Trigonal Ge6PbSe8 from first principles

Ge6PbSe8 was built from Ge6SnSe8 (R-3) by replacing Sn by Pb.

Structure relaxed by r2SCAN+rVV10 in the program VASP.

Computing times, on virtual CPUs of a shared Intel Xeon server
Method | k-points | One run
r2SCAN+rVV10 (VASP) | 5×5×5 | not given
r2SCAN (GPAW) | 5×5×5 | 3.5 min on 8 CPUs
HSE06 (VASP) | 3×3×3 | not given
One run is the wall time to compute the 15-atom cell from scratch, at fixed geometry with those k-points, plus any analysis of its bands, orbitals and charges, which differs between methods.

The density of states is a broadened average over interpolated bands, and can be 20% or more from the value at the Fermi level itself.

Property | r2SCAN+rVV10
Formation energy (eV/atom) | −0.159
Volume per atom (Å³) | 25.86
Density of states within 0.4 eV of E_F (states/eV per atom) | 0.36

It has no band gap in r2SCAN+rVV10, and the states at the Fermi level are mainly Se p.

The crystal is trigonal (R-3). Its primitive cell in POSCAR format:
Ge6PbSe8
1.0
2.7758 4.8453 -4.8078
-5.5516 4.8453 0
2.7758 4.8453 4.8078
Ge Se Pb
6 8 1
Direct
0.3614 0.6087 0.1638
0.6386 0.3913 0.8362
0.1638 0.3614 0.6087
0.8362 0.6386 0.3913
0.6087 0.1638 0.3614
0.3913 0.8362 0.6386
0.2822 0.2822 0.2822
0.7178 0.7178 0.7178
0.1169 0.7988 0.3645
0.8831 0.2012 0.6355
0.3645 0.1169 0.7988
0.6355 0.8831 0.2012
0.7988 0.3645 0.1169
0.2012 0.6355 0.8831
0 0 0